ScBN2 (Cmm2)

This crystal was modelled from AlBN2 (Cmm2; itself made from BN by substitution) by replacing Al by Sc.

The geometry is from rev-vdW-DF2 (VASP, 520 eV cutoff) under symmetry constraints.

Computing times, on virtual CPUs of a shared server
Method | k-points | One run
rev-vdW-DF2 (VASP) | 13×13×7 | 2.5 min on 2 CPUs
One run is the wall time to compute the 4-atom cell from scratch, at fixed geometry with those k-points, plus any analysis of its bands, orbitals and charges, which differs between methods.

A machine-learned potential finds that this structure, once disturbed, distorts and gains at least 733 meV per atom. The density of states is a broadened average over interpolated bands, and can be 20% or more from the value at the Fermi level itself. The Fermi velocity is from interpolated bands, which at times puts it 10 to 20% too low.

The crystal is orthorhombic (Cmm2). Its primitive cell in JSON:
{"lattice_angstrom": [[1.4155, -3.3921, 0.0], [1.4155, 3.3921, 0.0], [0.0, 0.0, 5.5219]], "species": ["B", "N", "N", "Sc"], "fractional": [[0.0, 0.0, 0.994], [0.0, 0.0, 0.7303], [0.5, 0.5, 0.1159], [0.5, 0.5, 0.4931]]}

Property | rev-vdW-DF2
Formation energy (eV/atom) | −0.651
Volume per atom (Å³) | 13.26
Density of states at E_F (states/eV per atom) | 0.24
Mean Fermi velocity (10⁵ m/s) | 3.2

It has no band gap in rev-vdW-DF2, and the states at the Fermi level are mainly N p and Sc d.